Crystal record: Cs2Rb2Na4SeS3 (I4mm)

This crystal was modelled from CsRbNa2S2 (P4mm) by replacing 25% of the S by Se in an ordered pattern.

How was it computed?
Structure relaxed by HSE06 in the program VASP. Relaxed separately: r2SCAN (VASP), the machine-learned potential MACE-MPA-0 and PBEsol (GPAW).

Computing times, on virtual CPUs of a shared AMD EPYC server
Method | k-points | One run
HSE06 (VASP) | 3×3×3 | not given
PBEsol (GPAW) | 4×4×4 | 2.5 min on 2 CPUs
r2SCAN (VASP) | 4×4×4 | not given
HLE17 (VASP) | 4×4×4 | not given
MACE-MPA-0 | n/a | under 1 s on 1 CPU
One run is the wall time to compute the 12-atom cell from scratch, at fixed geometry with those k-points, plus any analysis of its bands, orbitals and charges, which differs between methods. Semilocal runs correct the energies, forces and stresses of HSE06 (VASP) for a coarse k-mesh, and a single run's time leaves them out.

The formation energy's elemental references include the S8 molecule. The HSE06 k-mesh is coarse, which can put its gap about 0.05 eV off.

Where are the atoms?
The crystal is tetragonal, I4mm (No. 107), with a = 6.790 Å, c = 15.682 Å. Its sites are Na 8c (0.253, 0.253, 0.3237); Se 2a (0, 0, 0.2196); S 2a (0, 0, 0.7241), 4b (0, 1/2, 0.4209); Rb 4b (0, 1/2, 0.1491); Cs 2a (0, 0, 0.9948), 2a (0, 0, 0.4992).

What does the calculation predict?
Band gap (eV): HSE06 gives 3.24, r2SCAN gives 2.88, PBEsol gives 2.28
Formation energy (eV/atom): HSE06 gives −1.154, r2SCAN gives −1.293, MACE-MPA-0 gives −1.073, PBEsol gives −1.098
Volume per atom (Å³): HSE06 gives 30.13, r2SCAN gives 29.90, MACE-MPA-0 gives 30.84, PBEsol gives 29.11
Bulk modulus (GPa): MACE-MPA-0 gives 22
Harmonic-mean electron mass (m_e): r2SCAN gives 0.293
Harmonic-mean hole mass (m_e): r2SCAN gives 1.30

In HSE06 the gap is indirect.

What is known of its stability?
At 0 K, MACE-MPA-0 finds no imaginary vibration in a supercell of 48 atoms.